Relaxed structures: Zr2VNi3

In Zr2VNi3, every Zr atom was replaced by Ti or Hf. Each began in the structure of Zr2VNi3, and the atoms and the lattice relaxed within its symmetry.

Zr2VNi3 (R-3m), relaxed in r2SCAN (VASP):
{"group": "R-3m", "cell": {"a": 5.036, "c": 11.873}, "sites": [["Ni", "9d", 0, 0.5, 0.5], ["V", "3a", 0, 0, 0], ["Zr", "6c", 0, 0, 0.3703]]}

Zr2VNi3 (R-3m), relaxed in PBEsol (GPAW):
{"group": "R-3m", "cell": {"a": 4.973, "c": 11.903}, "sites": [["Ni", "9d", 0, 0.5, 0.5], ["V", "3a", 0, 0, 0], ["Zr", "6c", 0, 0, 0.3711]]}

Zr2VNi3 (R-3m), relaxed in LDA (VASP):
{"group": "R-3m", "cell": {"a": 4.93, "c": 11.778}, "sites": [["Ni", "9d", 0, 0.5, 0.5], ["V", "3a", 0, 0, 0], ["Zr", "6c", 0, 0, 0.371]]}

Ti2VNi3 (R-3m), relaxed in PBEsol (GPAW):
{"group": "R-3m", "cell": {"a": 4.783, "c": 11.519}, "sites": [["Ni", "9d", 0, 0.5, 0.5], ["Ti", "6c", 0, 0, 0.3712], ["V", "3a", 0, 0, 0]]}

Ti2VNi3 (R-3m), relaxed in LDA (VASP):
{"group": "R-3m", "cell": {"a": 4.733, "c": 11.387}, "sites": [["Ni", "9d", 0, 0.5, 0.5], ["Ti", "6c", 0, 0, 0.3711], ["V", "3a", 0, 0, 0]]}

Hf2VNi3 (R-3m), relaxed in PBEsol (GPAW):
{"group": "R-3m", "cell": {"a": 4.952, "c": 11.852}, "sites": [["Hf", "6c", 0, 0, 0.371], ["Ni", "9d", 0, 0.5, 0.5], ["V", "3a", 0, 0, 0]]}

Hf2VNi3 (R-3m), relaxed in LDA (VASP):
{"group": "R-3m", "cell": {"a": 4.895, "c": 11.709}, "sites": [["Hf", "6c", 0, 0, 0.3708], ["Ni", "9d", 0, 0.5, 0.5], ["V", "3a", 0, 0, 0]]}

Ti2VNi3 (R-3m), held on the lattice of Zr2VNi3, relaxed in r2SCAN (VASP):
{"group": "R-3m", "cell": {"a": 5.037, "c": 11.871}, "sites": [["Ni", "9d", 0, 0.5, 0.5], ["Ti", "6c", 0, 0, 0.368], ["V", "3a", 0, 0, 0]]}

Ti2VNi3 (R-3m), held on the lattice of Zr2VNi3, relaxed in PBEsol (GPAW):
{"group": "R-3m", "cell": {"a": 4.973, "c": 11.903}, "sites": [["Ni", "9d", 0, 0.5, 0.5], ["Ti", "6c", 0, 0, 0.3692], ["V", "3a", 0, 0, 0]]}

Ti2VNi3 (R-3m), held on the lattice of Zr2VNi3, relaxed in LDA (VASP):
{"group": "R-3m", "cell": {"a": 4.93, "c": 11.777}, "sites": [["Ni", "9d", 0, 0.5, 0.5], ["Ti", "6c", 0, 0, 0.3689], ["V", "3a", 0, 0, 0]]}
